Relaxed structures: MgYAlPb2

In MgYAlPb2, every Y atom was replaced by La or Dy. Each began in the structure of MgYAlPb2, and the atoms and the lattice relaxed within its symmetry.

MgYAlPb2 (P3m1), relaxed in PBEsol (our DFT code):
{"group": "P3m1", "cell": {"a": 4.6, "c": 7.28}, "sites": [["Al", "1c", "2/3", "1/3", 0.6206], ["Mg", "1b", "1/3", "2/3", 0.3592], ["Pb", "1b", "1/3", "2/3", 0.7644], ["Pb", "1c", "2/3", "1/3", 0.2263], ["Y", "1a", 0, 0, 0.0001]]}

MgYAlPb2 (P3m1), relaxed in LDA+U (VASP):
{"group": "P3m1", "cell": {"a": 4.576, "c": 7.234}, "sites": [["Al", "1c", "2/3", "1/3", 0.6211], ["Mg", "1b", "1/3", "2/3", 0.3588], ["Pb", "1b", "1/3", "2/3", 0.7667], ["Pb", "1c", "2/3", "1/3", 0.2244], ["Y", "1a", 0, 0, 0.9996]]}

MgYAlPb2 (P3m1), relaxed in WC (Quantum ESPRESSO):
{"group": "P3m1", "cell": {"a": 4.605, "c": 7.292}, "sites": [["Al", "1c", "2/3", "1/3", 0.6208], ["Mg", "1b", "1/3", "2/3", 0.3592], ["Pb", "1b", "1/3", "2/3", 0.7643], ["Pb", "1c", "2/3", "1/3", 0.2263], ["Y", "1a", 0, 0, 0.0002]]}

MgYAlPb2 (P3m1), relaxed in N12 (VASP):
{"group": "P3m1", "cell": {"a": 4.618, "c": 7.194}, "sites": [["Al", "1c", "2/3", "1/3", 0.6236], ["Mg", "1b", "1/3", "2/3", 0.3585], ["Pb", "1b", "1/3", "2/3", 0.7672], ["Pb", "1c", "2/3", "1/3", 0.2244], ["Y", "1a", 0, 0, 0.9969]]}

MgYAlPb2 (P3m1), relaxed in HISS (our DFT code):
{"group": "P3m1", "cell": {"a": 4.599, "c": 7.37}, "sites": [["Al", "1c", "2/3", "1/3", 0.6174], ["Mg", "1b", "1/3", "2/3", 0.3594], ["Pb", "1b", "1/3", "2/3", 0.7587], ["Pb", "1c", "2/3", "1/3", 0.2323], ["Y", "1a", 0, 0, 0.0029]]}

MgLaAlPb2 (P3m1), relaxed in WC (Quantum ESPRESSO):
{"group": "P3m1", "cell": {"a": 4.701, "c": 7.482}, "sites": [["Al", "1c", "2/3", "1/3", 0.6221], ["La", "1a", 0, 0, 0.9964], ["Mg", "1b", "1/3", "2/3", 0.3573], ["Pb", "1b", "1/3", "2/3", 0.7552], ["Pb", "1c", "2/3", "1/3", 0.2397]]}

MgLaAlPb2 (P3m1), relaxed in r2SCAN (VASP):
{"group": "P3m1", "cell": {"a": 4.7, "c": 7.622}, "sites": [["Al", "1c", "2/3", "1/3", 0.6167], ["La", "1a", 0, 0, 0.9988], ["Mg", "1b", "1/3", "2/3", 0.3615], ["Pb", "1b", "1/3", "2/3", 0.7498], ["Pb", "1c", "2/3", "1/3", 0.2439]]}

MgLaAlPb2 (P3m1), relaxed in HISS (our DFT code):
{"group": "P3m1", "cell": {"a": 4.698, "c": 7.583}, "sites": [["Al", "1c", "2/3", "1/3", 0.6185], ["La", "1a", 0, 0, 0.9987], ["Mg", "1b", "1/3", "2/3", 0.3586], ["Pb", "1b", "1/3", "2/3", 0.7492], ["Pb", "1c", "2/3", "1/3", 0.2459]]}

MgLaAlPb2 (P3m1), relaxed in HSE06 (our DFT code):
{"group": "P3m1", "cell": {"a": 4.714, "c": 7.566}, "sites": [["Al", "1c", "2/3", "1/3", 0.6197], ["La", "1a", 0, 0, 0.9979], ["Mg", "1b", "1/3", "2/3", 0.3579], ["Pb", "1b", "1/3", "2/3", 0.7511], ["Pb", "1c", "2/3", "1/3", 0.2442]]}

MgDyAlPb2 (P3m1), spin-polarized, relaxed in N12 (VASP):
{"group": "P3m1", "cell": {"a": 4.619, "c": 7.473}, "sites": [["Al", "1c", "2/3", "1/3", 0.6143], ["Dy", "1a", 0, 0, 0.9948], ["Mg", "1b", "1/3", "2/3", 0.3695], ["Pb", "1b", "1/3", "2/3", 0.7625], ["Pb", "1c", "2/3", "1/3", 0.2296]]}

MgDyAlPb2 (P3m1), spin-polarized, relaxed in r2SCAN (VASP):
{"group": "P3m1", "cell": {"a": 4.613, "c": 7.52}, "sites": [["Al", "1c", "2/3", "1/3", 0.6137], ["Dy", "1a", 0, 0, 0.0004], ["Mg", "1b", "1/3", "2/3", 0.3653], ["Pb", "1b", "1/3", "2/3", 0.7575], ["Pb", "1c", "2/3", "1/3", 0.2339]]}

MgDyAlPb2 (P3m1), spin-polarized, relaxed in HISS (our DFT code):
{"group": "P3m1", "cell": {"a": 4.589, "c": 7.867}, "sites": [["Al", "1c", "2/3", "1/3", 0.6076], ["Dy", "1a", 0, 0, 0.9965], ["Mg", "1b", "1/3", "2/3", 0.3781], ["Pb", "1b", "1/3", "2/3", 0.7459], ["Pb", "1c", "2/3", "1/3", 0.2426]]}

MgDyAlPb2 (P3m1), spin-polarized, relaxed in HSE06 (our DFT code):
{"group": "P3m1", "cell": {"a": 4.61, "c": 7.709}, "sites": [["Al", "1c", "2/3", "1/3", 0.611], ["Dy", "1a", 0, 0, 0.9986], ["Mg", "1b", "1/3", "2/3", 0.3712], ["Pb", "1b", "1/3", "2/3", 0.752], ["Pb", "1c", "2/3", "1/3", 0.2379]]}
